Trigonal Co3Ni4 from first principles

The starting structure is that of Ni (Fm-3m), with 3/7 of the Ni replaced by Co in one ordered arrangement.

Method
The geometry is from PBEsol (VASP, 450 eV cutoff) under symmetry constraints. Values from the machine-learned potential PET-OMat-S follow a separate relaxation.

Computing times, on virtual CPUs of a shared AMD EPYC server
Method | k-points | One run
PBEsol (VASP) | 10×10×10 | not given
OFR2 (VASP) | 10×10×10 | not given
PET-OMat-S | n/a | under 1 s on 1 CPU
PBEsol+DMFT (w2dynamics) | 8×8×8 | 20 min on 8 CPUs
One run is the wall time to compute the 7-atom cell from scratch, at fixed geometry with those k-points, plus any analysis of its bands, orbitals and charges, which differs between methods. DMFT's k-points and times are for primitive cells, which can have fewer atoms, and one run covers its bands and all the iterations of its loop.

The density of states is a broadened average over interpolated bands, and can be 20% or more from the value at the Fermi level itself. Bulk Co3Ni4 was computed with parallel spins. At its relaxed geometry under PBEsol, one antiparallel start ends about 110 meV per magnetic atom higher, and no other order was tried. The k-mesh alone can make changes of about 3% in the density of states, so its trend here is hardly resolved.

Properties
Property | Method and value
Spin moment per atom (μB) | PBEsol gives 1.04
Volume per atom (Å³) | PBEsol gives 10.35, PET-OMat-S gives 10.77
Bulk modulus (GPa) | PET-OMat-S gives 178
Density of states at E_F (states/eV per atom) | PBEsol gives 1.13

It has no band gap in PBEsol, and the states at the Fermi level are mainly Ni d and Co d. Dynamical mean-field theory (PBEsol+DMFT in w2dynamics; U = 7.3 eV and J = 0.88 eV on Co d; U = 8.5 eV and J = 0.93 eV on Ni d) describes the paramagnet at 600 K. Such results depend on U and J. The paramagnet is a Fermi liquid. It has a mass enhancement of 2.4 and unscreened d moments of up to 1.0 μB.

Stability
At 0 K, PET-OMat-S finds no imaginary vibration in a supercell of 56 atoms.

Structure
The crystal is trigonal (R3). Its primitive cell in extended XYZ format, in Å:
7
Lattice="1.8692 1.996 -3.2375 -3.7383 1.996 0 1.8692 1.996 3.2375" pbc="T T T"
Co 1.324 3.99 0.469
Co -1.068 3.99 0.912
Co -0.256 3.99 -1.381
Ni 0 5.986 0
Ni 0.267 1.999 1.397
Ni 1.076 1.999 -0.93
Ni -1.343 1.999 -0.467